Relaxed structures: Mo3Si5C8

Biaxial strain was applied to Mo3Si5C8 in the (10-10) plane. Positive strain is tensile. Indices refer to the conventional cell of the ordered crystal (P3m1). The atoms and the rest of the lattice relaxed, so that the only stress is the imposed one.

Mo3Si5C8 (P3m1), +1% biaxial strain in the (10-10) plane, relaxed in r2SCAN (VASP):
{"group": "Cm", "cell": {"a": 5.33, "b": 3.133, "c": 21.951, "beta": 90.41}, "sites": [["C", "2a", 0.0041, 0, 0.2624], ["C", "2a", 0.0093, 0, 0.4934], ["C", "2a", 0.158, 0.5, 0.8663], ["C", "2a", 0.1707, 0.5, 0.378], ["C", "2a", 0.3337, 0, 0.6089], ["C", "2a", 0.3371, 0, 0.1231], ["C", "2a", 0.4917, 0.5, 0.7513], ["C", "2a", 0.4987, 0.5, 0.0078], ["Mo", "2a", 0.0004, 0, 0.1653], ["Mo", "2a", 0.4865, 0.5, 0.6536], ["Mo", "2a", 0.4975, 0.5, 0.91], ["Si", "2a", 0.0064, 0, 0.4059], ["Si", "2a", 0.1575, 0.5, 0.7769], ["Si", "2a", 0.1697, 0.5, 0.29], ["Si", "2a", 0.3345, 0, 0.0332], ["Si", "2a", 0.3442, 0, 0.5218]]}

Mo3Si5C8 (P3m1), +1% biaxial strain in the (10-10) plane, relaxed in LDA (Quantum ESPRESSO):
{"group": "Cm", "cell": {"a": 5.265, "b": 3.096, "c": 21.815, "beta": 90.55}, "sites": [["C", "2a", 0.0041, 0, 0.2619], ["C", "2a", 0.0115, 0, 0.4932], ["C", "2a", 0.1569, 0.5, 0.8662], ["C", "2a", 0.1716, 0.5, 0.3777], ["C", "2a", 0.3327, 0, 0.6089], ["C", "2a", 0.3361, 0, 0.1229], ["C", "2a", 0.491, 0.5, 0.7509], ["C", "2a", 0.4982, 0.5, 0.0071], ["Mo", "2a", 0.4862, 0.5, 0.6545], ["Mo", "2a", 0.4962, 0.5, 0.9107], ["Mo", "2a", 0.4997, 0.5, 0.1659], ["Si", "2a", 0.0079, 0, 0.4059], ["Si", "2a", 0.1568, 0.5, 0.7771], ["Si", "2a", 0.1698, 0.5, 0.2899], ["Si", "2a", 0.3344, 0, 0.0333], ["Si", "2a", 0.3469, 0, 0.5219]]}

Mo3Si5C8 (P3m1), +2% biaxial strain in the (10-10) plane, relaxed in r2SCAN (VASP):
{"group": "Cm", "cell": {"a": 5.299, "b": 3.164, "c": 22.168, "beta": 90.49}, "sites": [["C", "2a", 0, 0, 0.0077], ["C", "2a", 0.0042, 0, 0.2624], ["C", "2a", 0.0101, 0, 0.4933], ["C", "2a", 0.1556, 0.5, 0.8665], ["C", "2a", 0.1687, 0.5, 0.378], ["C", "2a", 0.3358, 0, 0.6087], ["C", "2a", 0.3402, 0, 0.1233], ["C", "2a", 0.4901, 0.5, 0.7512], ["Mo", "2a", 0.4835, 0.5, 0.6536], ["Mo", "2a", 0.4993, 0.5, 0.91], ["Mo", "2a", 0.4998, 0.5, 0.1655], ["Si", "2a", 0.0059, 0, 0.4059], ["Si", "2a", 0.1546, 0.5, 0.7768], ["Si", "2a", 0.1685, 0.5, 0.2902], ["Si", "2a", 0.3373, 0, 0.0332], ["Si", "2a", 0.3463, 0, 0.5217]]}

Mo3Si5C8 (P3m1), +2% biaxial strain in the (10-10) plane, relaxed in LDA (Quantum ESPRESSO):
{"group": "Cm", "cell": {"a": 5.234, "b": 3.127, "c": 22.031, "beta": 90.62}, "sites": [["C", "2a", 0.0039, 0, 0.2618], ["C", "2a", 0.0118, 0, 0.4931], ["C", "2a", 0.1555, 0.5, 0.8663], ["C", "2a", 0.169, 0.5, 0.3777], ["C", "2a", 0.3344, 0, 0.6088], ["C", "2a", 0.3388, 0, 0.123], ["C", "2a", 0.49, 0.5, 0.7507], ["C", "2a", 0.4998, 0.5, 0.007], ["Mo", "2a", 0.4839, 0.5, 0.6545], ["Mo", "2a", 0.4986, 0.5, 0.9107], ["Mo", "2a", 0.4988, 0.5, 0.166], ["Si", "2a", 0.007, 0, 0.406], ["Si", "2a", 0.1542, 0.5, 0.777], ["Si", "2a", 0.168, 0.5, 0.2901], ["Si", "2a", 0.3378, 0, 0.0333], ["Si", "2a", 0.3487, 0, 0.5219]]}

Mo3Si5C8 (P3m1), +2% biaxial strain in the (10-10) plane, other dimensions held, relaxed in r2SCAN (VASP):
{"group": "Cm", "cell": {"a": 5.373, "b": 3.164, "c": 22.168, "beta": 90.0}, "sites": [["C", "2a", 0.0049, 0, 0.2624], ["C", "2a", 0.0064, 0, 0.4937], ["C", "2a", 0.1594, 0.5, 0.8666], ["C", "2a", 0.1695, 0.5, 0.3782], ["C", "2a", 0.3336, 0, 0.6093], ["C", "2a", 0.3381, 0, 0.1235], ["C", "2a", 0.4927, 0.5, 0.751], ["C", "2a", 0.4994, 0.5, 0.0077], ["Mo", "2a", 0.0012, 0, 0.1652], ["Mo", "2a", 0.4879, 0.5, 0.6532], ["Mo", "2a", 0.499, 0.5, 0.9096], ["Si", "2a", 0.0047, 0, 0.4059], ["Si", "2a", 0.158, 0.5, 0.7768], ["Si", "2a", 0.1699, 0.5, 0.2899], ["Si", "2a", 0.3346, 0, 0.0331], ["Si", "2a", 0.3408, 0, 0.5219]]}

Mo3Si5C8 (P3m1), +2% biaxial strain in the (10-10) plane, other dimensions held, relaxed in LDA (Quantum ESPRESSO):
{"group": "Cm", "cell": {"a": 5.31, "b": 3.127, "c": 22.031, "beta": 90.0}, "sites": [["C", "2a", 0.0058, 0, 0.2618], ["C", "2a", 0.0081, 0, 0.4934], ["C", "2a", 0.1586, 0.5, 0.8666], ["C", "2a", 0.1708, 0.5, 0.3778], ["C", "2a", 0.3321, 0, 0.6094], ["C", "2a", 0.3386, 0, 0.1233], ["C", "2a", 0.491, 0.5, 0.7506], ["C", "2a", 0.499, 0.5, 0.007], ["Mo", "2a", 0.0018, 0, 0.1656], ["Mo", "2a", 0.4863, 0.5, 0.6542], ["Mo", "2a", 0.498, 0.5, 0.9104], ["Si", "2a", 0.0062, 0, 0.4059], ["Si", "2a", 0.156, 0.5, 0.777], ["Si", "2a", 0.1705, 0.5, 0.2898], ["Si", "2a", 0.3345, 0, 0.0331], ["Si", "2a", 0.3427, 0, 0.5221]]}
